Relaxed structures: ScAlO3

Hydrostatic pressure was applied to ScAlO3. The atoms and the lattice relaxed at each pressure.

ScAlO3 (R3c), at 2 GPa, relaxed in PBEsol (VASP):
{"group": "R3c", "cell": {"a": 5.058, "c": 13.064}, "sites": [["Al", "6a", 0, 0, 0.3509], ["O", "18b", 0.0628, 0.3478, 0.422], ["Sc", "6a", 0, 0, 0.133]]}

ScAlO3 (R3c), at 4 GPa, relaxed in PBEsol (VASP):
{"group": "R3c", "cell": {"a": 5.046, "c": 12.988}, "sites": [["Al", "6a", 0, 0, 0.1491], ["O", "18b", 0.0143, 0.3968, 0.911], ["Sc", "6a", 0, 0, 0.3678]]}

ScAlO3 (R3c), at 6 GPa, relaxed in PBEsol (VASP):
{"group": "R3c", "cell": {"a": 5.035, "c": 12.914}, "sites": [["Al", "6a", 0, 0, 0.3509], ["O", "18b", 0.0641, 0.3474, 0.4226], ["Sc", "6a", 0, 0, 0.1315]]}
